Relaxed structures: NbCr2

One point defect at a time was put into NbCr2: Cr vacancy; Nb vacancy. The perfect cell has 24 atoms. Its lattice was held, and the atoms relaxed.

NbCr2 (Fd-3m), relaxed in PBEsol (VASP):
{"group": "Fd-3m", "origin": 2, "cell": {"a": 6.864}, "sites": [["Cr", "16d", 0, 0, 0.5], ["Nb", "8a", 0.125, 0.125, 0.125]]}

A neutral Cr vacancy in NbCr2 (Fd-3m), 24-atom cell, relaxed in PBEsol (VASP):
{"group": "R-3m", "cell": {"a": 9.708, "c": 11.889}, "sites": [["Cr", "9e", 0, 0.5, 0], ["Cr", "18g", 0, 0.2513, 0.5], ["Cr", "18h", 0.081, 0.162, 0.1614], ["Nb", "6c", 0, 0, 0.374], ["Nb", "18h", 0.0028, 0.5014, 0.3756]]}

A neutral Nb vacancy in NbCr2 (Fd-3m), 24-atom cell, relaxed in PBEsol (VASP):
{"group": "P-43m", "cell": {"a": 6.864}, "sites": [["Cr", "4e", 0.3753, 0.3753, 0.3753], ["Cr", "12i", 0.1234, 0.1234, 0.3723], ["Nb", "3c", 0, 0.5, 0.5], ["Nb", "4e", 0.243, 0.243, 0.757]]}
